Orthorhombic K2TiMoO6 from first principles

K2TiMoO6 was derived from K2TiWO6 (Amm2; itself made from KNbO3 by substitution) by replacing W by Mo.

Structure relaxed by PBEsol in a DFT program. Also run on that structure: the hybrid HSE06. Relaxed separately: the machine-learned potential SevenNet-0 and r2SCAN.

Computing times, on virtual CPUs of a shared Intel Xeon (Granite Rapids) server
Method | k-points | One run
PBEsol | 4×8×8 | 2.2 min on 1 CPU
r2SCAN | 4×8×8 | 1.9 min on 1 CPU
HSE06 | 3×5×5 | 2 min on 4 CPUs
SevenNet-0 | n/a | under 1 s on 1 CPU
One run is the wall time to compute the 10-atom cell from scratch, at fixed geometry with those k-points, plus any analysis of its bands, orbitals and charges, which differs between methods.

A machine-learned potential finds that this structure, once disturbed, distorts and gains at least 29 meV per atom. The HSE06 k-mesh misses a band edge, which was reached by a step of 0.21 eV along the PBEsol bands. In r2SCAN, the conduction edge lies off the points of symmetry and was only roughly located, which at times puts the electron mass 10% or more off.

The crystal is orthorhombic (Amm2). Its primitive cell in extended XYZ format, in Å:
10
Lattice="7.7478 0 0 0 2.8287 2.8494 0 -2.8287 2.8494" pbc="T T T"
O 0 1.459 1.573
O 0 -1.459 1.573
O 1.815 0 0.221
O 3.874 1.47 1.673
O 3.874 -1.47 1.673
O 5.933 0 0.221
K 2.077 0 2.92
K 5.671 0 2.92
Ti 3.874 0 5.687
Mo 0 0 5.565

Ti has 6 O at 1.79 to 2.24 Å; Mo has 6 O at 1.78 to 2.25 Å.

Property | Method and value
Band gap (eV) | PBEsol gives 0.55, HSE06 gives 1.70, r2SCAN gives 1.12
Formation energy (eV/atom) | PBEsol gives −2.357, r2SCAN gives −2.505
Volume per atom (Å³) | PBEsol gives 12.49, SevenNet-0 gives 13.37, r2SCAN gives 12.77
Harmonic-mean electron mass (m_e) | r2SCAN gives 1.261

In PBEsol the gap is indirect; the valence edge is mainly O p; the conduction edge is mainly Mo d and O p.

At 0 K, SevenNet-0 finds it unstable against strain.